Relaxed structures: AsS2

In AsS2, every As atom was replaced by P or Sb. Each began in the structure of AsS2, and the atoms and the lattice relaxed within its symmetry.

AsS2 (C2), relaxed in rVV10 (our DFT code):
{"group": "C2", "cell": {"a": 14.7, "b": 4.087, "c": 11.411, "beta": 124.07}, "sites": [["As", "4c", 0.1297, 0.0198, 0.4369], ["As", "4c", 0.1855, 0.9287, 0.0629], ["S", "4c", 0.0312, 0.2876, 0.9375], ["S", "4c", 0.0852, 0.3822, 0.5613], ["S", "4c", 0.1672, 0.8056, 0.8538], ["S", "4c", 0.2055, 0.3984, 0.354]]}

AsS2 (C2), relaxed in optB88-vdW (VASP):
{"group": "C2", "cell": {"a": 14.653, "b": 4.018, "c": 11.394, "beta": 123.84}, "sites": [["As", "4c", 0.1294, 0.0126, 0.4364], ["As", "4c", 0.1851, 0.9251, 0.0632], ["S", "4c", 0.0312, 0.2917, 0.9373], ["S", "4c", 0.0851, 0.3833, 0.561], ["S", "4c", 0.1679, 0.8104, 0.8544], ["S", "4c", 0.2061, 0.3992, 0.3544]]}

AsS2 (C2), relaxed in SCAN+rVV10 (VASP):
{"group": "C2", "cell": {"a": 14.34, "b": 4.094, "c": 11.368, "beta": 122.69}, "sites": [["As", "4c", 0.132, 0.0317, 0.4425], ["As", "4c", 0.1827, 0.9353, 0.0587], ["S", "4c", 0.03, 0.2766, 0.9362], ["S", "4c", 0.0845, 0.3746, 0.5641], ["S", "4c", 0.1718, 0.8025, 0.8589], ["S", "4c", 0.2061, 0.4015, 0.3584]]}

AsS2 (C2), relaxed in HSE06+D3(BJ) (our DFT code):
{"group": "C2", "cell": {"a": 14.255, "b": 3.975, "c": 11.097, "beta": 123.84}, "sites": [["As", "4c", 0.1293, 0.0253, 0.4367], ["As", "4c", 0.1852, 0.9287, 0.0637], ["S", "4c", 0.0314, 0.2815, 0.9366], ["S", "4c", 0.0861, 0.3816, 0.5626], ["S", "4c", 0.1681, 0.8029, 0.8551], ["S", "4c", 0.2057, 0.4022, 0.3549]]}

AsS2 (C2), relaxed in LDA (SIESTA) (doubtful: it relaxed to a cell whose proportions differ from the given one's by over 8%):
{"group": "C2", "cell": {"a": 14.735, "b": 3.722, "c": 10.901, "beta": 126.43}, "sites": [["As", "4c", 0.1212, 0.9406, 0.4181], ["As", "4c", 0.1911, 0.9078, 0.0764], ["S", "4c", 0.0327, 0.3431, 0.9374], ["S", "4c", 0.0863, 0.39, 0.5542], ["S", "4c", 0.1606, 0.8505, 0.8427], ["S", "4c", 0.2056, 0.3903, 0.3455]]}

PS2 (C2), relaxed in SCAN+rVV10 (VASP):
{"group": "C2", "cell": {"a": 13.655, "b": 4.241, "c": 11.431, "beta": 123.21}, "sites": [["P", "4c", 0.1391, 0.1121, 0.4523], ["P", "4c", 0.1831, 0.9222, 0.0481], ["S", "4c", 0.0285, 0.2019, 0.9331], ["S", "4c", 0.0897, 0.3899, 0.5674], ["S", "4c", 0.1746, 0.7524, 0.8682], ["S", "4c", 0.2039, 0.4437, 0.3677]]}

PS2 (C2), relaxed in HSE06+D3(BJ) (our DFT code):
{"group": "C2", "cell": {"a": 13.601, "b": 4.1, "c": 11.309, "beta": 124.75}, "sites": [["P", "4c", 0.1365, 0.1112, 0.45], ["P", "4c", 0.1847, 0.908, 0.051], ["S", "4c", 0.0279, 0.2015, 0.9328], ["S", "4c", 0.0916, 0.4037, 0.5682], ["S", "4c", 0.1696, 0.7464, 0.8634], ["S", "4c", 0.1999, 0.4515, 0.3632]]}

PS2 (C2), relaxed in LDA (SIESTA) (doubtful: it relaxed to a cell whose proportions differ from the given one's by over 8%):
{"group": "C2", "cell": {"a": 13.912, "b": 3.822, "c": 10.858, "beta": 124.92}, "sites": [["P", "4c", 0.1324, 0.0441, 0.442], ["P", "4c", 0.1853, 0.9196, 0.059], ["S", "4c", 0.0327, 0.2675, 0.934], ["S", "4c", 0.0914, 0.392, 0.5664], ["S", "4c", 0.1664, 0.7849, 0.8535], ["S", "4c", 0.2016, 0.4143, 0.3531]]}

SbS2 (C2), relaxed in rVV10 (our DFT code):
{"group": "C2", "cell": {"a": 15.676, "b": 3.994, "c": 11.649, "beta": 125.92}, "sites": [["S", "4c", 0.0327, 0.3854, 0.9427], ["S", "4c", 0.0811, 0.3868, 0.5474], ["S", "4c", 0.1621, 0.886, 0.8469], ["S", "4c", 0.2105, 0.3868, 0.3512], ["Sb", "4c", 0.1149, 0.8883, 0.4076], ["Sb", "4c", 0.1923, 0.889, 0.0847]]}

SbS2 (C2), relaxed in optB88-vdW (VASP):
{"group": "C2", "cell": {"a": 15.561, "b": 3.956, "c": 11.586, "beta": 125.56}, "sites": [["S", "4c", 0.0325, 0.3868, 0.9419], ["S", "4c", 0.0813, 0.387, 0.5479], ["S", "4c", 0.1629, 0.8868, 0.8477], ["S", "4c", 0.2114, 0.387, 0.352], ["Sb", "4c", 0.1148, 0.8873, 0.4072], ["Sb", "4c", 0.1917, 0.8873, 0.0848]]}

SbS2 (C2), relaxed in r2SCAN+D3(BJ) (our DFT code):
{"group": "C2", "cell": {"a": 15.289, "b": 3.907, "c": 11.586, "beta": 124.1}, "sites": [["S", "4c", 0.0315, 0.3859, 0.9406], ["S", "4c", 0.0813, 0.3869, 0.5512], ["S", "4c", 0.1679, 0.8863, 0.8528], ["S", "4c", 0.2124, 0.3869, 0.3559], ["Sb", "4c", 0.1174, 0.888, 0.4148], ["Sb", "4c", 0.187, 0.8883, 0.0784]]}

SbS2 (C2), relaxed in SCAN+rVV10 (VASP):
{"group": "C2", "cell": {"a": 15.358, "b": 3.915, "c": 11.563, "beta": 124.68}, "sites": [["S", "4c", 0.0317, 0.3875, 0.9415], ["S", "4c", 0.0808, 0.3867, 0.5495], ["S", "4c", 0.1658, 0.8876, 0.8511], ["S", "4c", 0.2122, 0.3858, 0.3541], ["Sb", "4c", 0.1165, 0.8866, 0.4119], ["Sb", "4c", 0.1889, 0.8881, 0.081]]}

SbS2 (C2), relaxed in HSE06+D3(BJ) (our DFT code):
{"group": "C2", "cell": {"a": 15.171, "b": 3.86, "c": 11.15, "beta": 125.58}, "sites": [["S", "4c", 0.0325, 0.3851, 0.9404], ["S", "4c", 0.0814, 0.3867, 0.5459], ["S", "4c", 0.1637, 0.886, 0.8466], ["S", "4c", 0.2133, 0.3867, 0.3526], ["Sb", "4c", 0.1129, 0.8879, 0.4014], ["Sb", "4c", 0.192, 0.89, 0.0874]]}

SbS2 (C2), relaxed in LDA (SIESTA):
{"group": "C2", "cell": {"a": 15.392, "b": 3.898, "c": 10.994, "beta": 127.12}, "sites": [["S", "4c", 0.034, 0.387, 0.941], ["S", "4c", 0.0811, 0.3871, 0.5406], ["S", "4c", 0.1568, 0.8871, 0.8366], ["S", "4c", 0.213, 0.387, 0.3463], ["Sb", "4c", 0.1063, 0.8869, 0.3857], ["Sb", "4c", 0.1984, 0.8872, 0.0993]]}

SbS2 (C2), held on the lattice of AsS2, relaxed in rVV10 (our DFT code):
{"group": "C2", "cell": {"a": 14.699, "b": 4.087, "c": 11.411, "beta": 124.06}, "sites": [["S", "4c", 0.0339, 0.3718, 0.9401], ["S", "4c", 0.0852, 0.3865, 0.5528], ["S", "4c", 0.1635, 0.8762, 0.8476], ["S", "4c", 0.2083, 0.387, 0.35], ["Sb", "4c", 0.1132, 0.9005, 0.4105], ["Sb", "4c", 0.189, 0.9003, 0.0848]]}

SbS2 (C2), held on the lattice of AsS2, relaxed in r2SCAN+D3(BJ) (our DFT code):
{"group": "C2", "cell": {"a": 14.338, "b": 4.125, "c": 11.347, "beta": 122.84}, "sites": [["S", "4c", 0.0333, 0.3399, 0.939], ["S", "4c", 0.0854, 0.3842, 0.5577], ["S", "4c", 0.1676, 0.8512, 0.852], ["S", "4c", 0.2072, 0.3889, 0.3525], ["Sb", "4c", 0.1167, 0.9463, 0.42], ["Sb", "4c", 0.1856, 0.9118, 0.0787]]}

SbS2 (C2), held on the lattice of AsS2, relaxed in SCAN+rVV10 (VASP):
{"group": "C2", "cell": {"a": 14.344, "b": 4.091, "c": 11.359, "beta": 122.65}, "sites": [["S", "4c", 0.0337, 0.3535, 0.9398], ["S", "4c", 0.0851, 0.3851, 0.5576], ["S", "4c", 0.1679, 0.8624, 0.8519], ["S", "4c", 0.2072, 0.3891, 0.3523], ["Sb", "4c", 0.116, 0.9268, 0.4196], ["Sb", "4c", 0.1853, 0.9053, 0.0795]]}

SbS2 (C2), held on the lattice of AsS2, relaxed in HSE06+D3(BJ) (our DFT code):
{"group": "C2", "cell": {"a": 14.255, "b": 3.976, "c": 11.101, "beta": 123.88}, "sites": [["S", "4c", 0.0332, 0.3687, 0.9384], ["S", "4c", 0.086, 0.386, 0.5536], ["S", "4c", 0.1657, 0.8744, 0.8495], ["S", "4c", 0.2092, 0.3873, 0.3516], ["Sb", "4c", 0.1124, 0.905, 0.4093], ["Sb", "4c", 0.188, 0.9009, 0.085]]}
